Relaxed structures: NiSi

In NiSi, one Si atom in 16 was replaced by V, W or Ir. All runs used one cell of 32 atoms, in which the atoms and the lattice relaxed.

V substituting for Si in NiSi (P213), 1 in 16, relaxed in r2SCAN:
{"group": "R3", "cell": {"a": 12.537, "c": 7.915}, "sites": [["Ni", "3a", 0, 0, 0.0768], ["Ni", "9b", 0.0047, 0.5034, 0.0995], ["Ni", "9b", 0.0091, 0.6404, 0.6213], ["Ni", "9b", 0.0171, 0.1356, 0.6628], ["Ni", "9b", 0.0336, 0.2168, 0.9687], ["Ni", "9b", 0.1706, 0.4513, 0.9521], ["Si", "9b", 0.0026, 0.5056, 0.4023], ["Si", "9b", 0.0478, 0.8619, 0.2076], ["Si", "9b", 0.0572, 0.3588, 0.1964], ["Si", "9b", 0.1424, 0.1223, 0.8739], ["Si", "9b", 0.1621, 0.7017, 0.188], ["V", "3a", 0, 0, 0.4055]]}

V substituting for Si in NiSi (P213), 1 in 16, relaxed in PBEsol:
{"group": "R3", "cell": {"a": 12.537, "c": 7.92}, "sites": [["Ni", "3a", 0, 0, 0.0774], ["Ni", "9b", 0.0039, 0.5031, 0.0992], ["Ni", "9b", 0.0086, 0.6405, 0.6196], ["Ni", "9b", 0.0174, 0.1352, 0.6624], ["Ni", "9b", 0.0336, 0.2165, 0.9692], ["Ni", "9b", 0.1703, 0.4503, 0.9525], ["Si", "9b", 0.0028, 0.5058, 0.4024], ["Si", "9b", 0.0483, 0.8634, 0.2091], ["Si", "9b", 0.057, 0.3593, 0.1967], ["Si", "9b", 0.1421, 0.1219, 0.8737], ["Si", "9b", 0.162, 0.7016, 0.1872], ["V", "3a", 0, 0, 0.4063]]}

V substituting for Si in NiSi (P213), 1 in 16, relaxed in r2SCAN+SOC:
{"group": "R3", "cell": {"a": 12.536, "c": 7.916}, "sites": [["Ni", "3a", 0, 0, 0.077], ["Ni", "9b", 0.0048, 0.5034, 0.0996], ["Ni", "9b", 0.0092, 0.6404, 0.6214], ["Ni", "9b", 0.017, 0.1356, 0.6629], ["Ni", "9b", 0.0336, 0.2169, 0.9686], ["Ni", "9b", 0.1706, 0.4513, 0.952], ["Si", "9b", 0.0027, 0.5056, 0.4023], ["Si", "9b", 0.0478, 0.8619, 0.2076], ["Si", "9b", 0.0573, 0.3589, 0.1963], ["Si", "9b", 0.1423, 0.1223, 0.874], ["Si", "9b", 0.1622, 0.7016, 0.1878], ["V", "3a", 0, 0, 0.4054]]}

W substituting for Si in NiSi (P213), 1 in 16, relaxed in r2SCAN:
{"group": "R3", "cell": {"a": 12.604, "c": 7.962}, "sites": [["Ni", "3a", 0, 0, 0.0698], ["Ni", "9b", 0.0012, 0.6407, 0.609], ["Ni", "9b", 0.0033, 0.5025, 0.1012], ["Ni", "9b", 0.0168, 0.1359, 0.6695], ["Ni", "9b", 0.0293, 0.2129, 0.9718], ["Ni", "9b", 0.1664, 0.4424, 0.95], ["Si", "9b", 0.0044, 0.5103, 0.4014], ["Si", "9b", 0.0506, 0.8696, 0.2132], ["Si", "9b", 0.0584, 0.3606, 0.1978], ["Si", "9b", 0.1455, 0.127, 0.8762], ["Si", "9b", 0.1645, 0.7028, 0.1841], ["W", "3a", 0, 0, 0.4073]]}

W substituting for Si in NiSi (P213), 1 in 16, relaxed in PBEsol:
{"group": "R3", "cell": {"a": 12.591, "c": 7.963}, "sites": [["Ni", "3a", 0, 0, 0.0706], ["Ni", "9b", 0.0021, 0.6406, 0.6103], ["Ni", "9b", 0.0027, 0.5025, 0.1006], ["Ni", "9b", 0.017, 0.1362, 0.6685], ["Ni", "9b", 0.03, 0.2132, 0.972], ["Ni", "9b", 0.1668, 0.4427, 0.9506], ["Si", "9b", 0.004, 0.5096, 0.4016], ["Si", "9b", 0.051, 0.8695, 0.2129], ["Si", "9b", 0.0577, 0.3606, 0.1976], ["Si", "9b", 0.1445, 0.1258, 0.8755], ["Si", "9b", 0.1638, 0.7026, 0.1843], ["W", "3a", 0, 0, 0.4074]]}

W substituting for Si in NiSi (P213), 1 in 16, relaxed in r2SCAN+SOC:
{"group": "R3", "cell": {"a": 12.606, "c": 7.956}, "sites": [["Ni", "3a", 0, 0, 0.0696], ["Ni", "9b", 0.0014, 0.6407, 0.6094], ["Ni", "9b", 0.0033, 0.5024, 0.1011], ["Ni", "9b", 0.0169, 0.1361, 0.6692], ["Ni", "9b", 0.0293, 0.213, 0.9718], ["Ni", "9b", 0.1665, 0.4427, 0.9503], ["Si", "9b", 0.0043, 0.5101, 0.4016], ["Si", "9b", 0.0505, 0.8694, 0.2129], ["Si", "9b", 0.0581, 0.3604, 0.1978], ["Si", "9b", 0.1454, 0.1269, 0.876], ["Si", "9b", 0.1644, 0.7027, 0.1845], ["W", "3a", 0, 0, 0.4071]]}

Ir substituting for Si in NiSi (P213), 1 in 16, relaxed in r2SCAN:
{"group": "R3", "cell": {"a": 12.628, "c": 7.83}, "sites": [["Ir", "3a", 0, 0, 0.3947], ["Ni", "3a", 0, 0, 0.0651], ["Ni", "9b", 0.001, 0.6353, 0.6201], ["Ni", "9b", 0.0175, 0.142, 0.6556], ["Ni", "9b", 0.0308, 0.212, 0.9732], ["Ni", "9b", 0.1664, 0.833, 0.4363], ["Ni", "9b", 0.1688, 0.4441, 0.9566], ["Si", "9b", 0.0018, 0.5091, 0.403], ["Si", "9b", 0.0516, 0.8693, 0.2127], ["Si", "9b", 0.0534, 0.356, 0.1993], ["Si", "9b", 0.1426, 0.1253, 0.8678], ["Si", "9b", 0.1619, 0.6975, 0.1889]]}

Ir substituting for Si in NiSi (P213), 1 in 16, relaxed in PBEsol:
{"group": "R3", "cell": {"a": 12.61, "c": 7.847}, "sites": [["Ir", "3a", 0, 0, 0.3949], ["Ni", "3a", 0, 0, 0.0664], ["Ni", "9b", 0.0013, 0.6355, 0.6199], ["Ni", "9b", 0.0176, 0.1412, 0.6558], ["Ni", "9b", 0.0305, 0.2121, 0.9733], ["Ni", "9b", 0.1665, 0.8327, 0.4363], ["Ni", "9b", 0.1691, 0.4439, 0.9566], ["Si", "9b", 0.002, 0.5091, 0.403], ["Si", "9b", 0.0523, 0.8697, 0.2124], ["Si", "9b", 0.0537, 0.3565, 0.1994], ["Si", "9b", 0.142, 0.1246, 0.8681], ["Si", "9b", 0.1617, 0.698, 0.1882]]}

Ir substituting for Si in NiSi (P213), 1 in 16, relaxed in r2SCAN+SOC:
{"group": "R3", "cell": {"a": 12.628, "c": 7.831}, "sites": [["Ir", "3a", 0, 0, 0.3946], ["Ni", "3a", 0, 0, 0.0651], ["Ni", "9b", 0.0009, 0.6352, 0.62], ["Ni", "9b", 0.0175, 0.1419, 0.6555], ["Ni", "9b", 0.0308, 0.2121, 0.9733], ["Ni", "9b", 0.1665, 0.833, 0.4363], ["Ni", "9b", 0.1689, 0.444, 0.9567], ["Si", "9b", 0.0018, 0.5091, 0.4029], ["Si", "9b", 0.0517, 0.8695, 0.2128], ["Si", "9b", 0.0533, 0.3559, 0.1993], ["Si", "9b", 0.1425, 0.1252, 0.8677], ["Si", "9b", 0.1618, 0.6974, 0.1889]]}
